Relaxed structures: Cl

A uniaxial stress strained pure Cl along [100]. Positive strain is tensile. The atoms and the rest of the lattice relaxed, so that the only stress is the imposed one.

Cl (Cmce), +0.75% uniaxial strain along [100], relaxed in HSE06+D3 (VASP):
{"group": "Cmce", "cell": {"a": 6.79, "b": 4.445, "c": 8.402}, "sites": [["Cl", "8f", 0, 0.1125, 0.8989]]}

Cl (Cmce), +0.75% uniaxial strain along [100], relaxed in rev-vdW-DF2 (VASP):
{"group": "Cmce", "cell": {"a": 6.373, "b": 4.005, "c": 8.056}, "sites": [["Cl", "8f", 0, 0.1288, 0.8908]]}

Cl (Cmce), +0.75% uniaxial strain along [100], relaxed in r2SCAN+D3(BJ) (VASP):
{"group": "Cmce", "cell": {"a": 6.331, "b": 4.034, "c": 8.185}, "sites": [["Cl", "8f", 0, 0.1217, 0.8935]]}

Cl (Cmce), +1.5% uniaxial strain along [100], relaxed in rev-vdW-DF2 (VASP):
{"group": "Cmce", "cell": {"a": 6.42, "b": 3.992, "c": 8.068}, "sites": [["Cl", "8f", 0, 0.1286, 0.8908]]}

Cl (Cmce), +1.5% uniaxial strain along [100], relaxed in r2SCAN+D3(BJ) (VASP):
{"group": "Cmce", "cell": {"a": 6.378, "b": 4.011, "c": 8.208}, "sites": [["Cl", "8f", 0, 0.1211, 0.8935]]}

Cl (Cmce), +2.25% uniaxial strain along [100], relaxed in HSE06+D3 (VASP):
{"group": "Cmce", "cell": {"a": 6.891, "b": 4.405, "c": 8.435}, "sites": [["Cl", "8f", 0, 0.1116, 0.8987]]}

Cl (Cmce), +2.25% uniaxial strain along [100], relaxed in rev-vdW-DF2 (VASP):
{"group": "Cmce", "cell": {"a": 6.467, "b": 3.98, "c": 8.079}, "sites": [["Cl", "8f", 0, 0.1284, 0.8908]]}

Cl (Cmce), +2.25% uniaxial strain along [100], relaxed in r2SCAN+D3(BJ) (VASP):
{"group": "Cmce", "cell": {"a": 6.425, "b": 3.991, "c": 8.227}, "sites": [["Cl", "8f", 0, 0.1206, 0.8934]]}

Cl (Cmce), +2.25% uniaxial strain along [100], other dimensions held, relaxed in HSE06+D3 (VASP):
{"group": "Cmce", "cell": {"a": 6.891, "b": 4.465, "c": 8.388}, "sites": [["Cl", "8f", 0, 0.1121, 0.8988]]}

Cl (Cmce), +2.25% uniaxial strain along [100], other dimensions held, relaxed in rev-vdW-DF2 (VASP):
{"group": "Cmce", "cell": {"a": 6.467, "b": 4.019, "c": 8.044}, "sites": [["Cl", "8f", 0, 0.1291, 0.8909]]}

Cl (Cmce), +2.25% uniaxial strain along [100], other dimensions held, relaxed in r2SCAN+D3(BJ) (VASP):
{"group": "Cmce", "cell": {"a": 6.425, "b": 4.055, "c": 8.165}, "sites": [["Cl", "8f", 0, 0.1222, 0.8936]]}
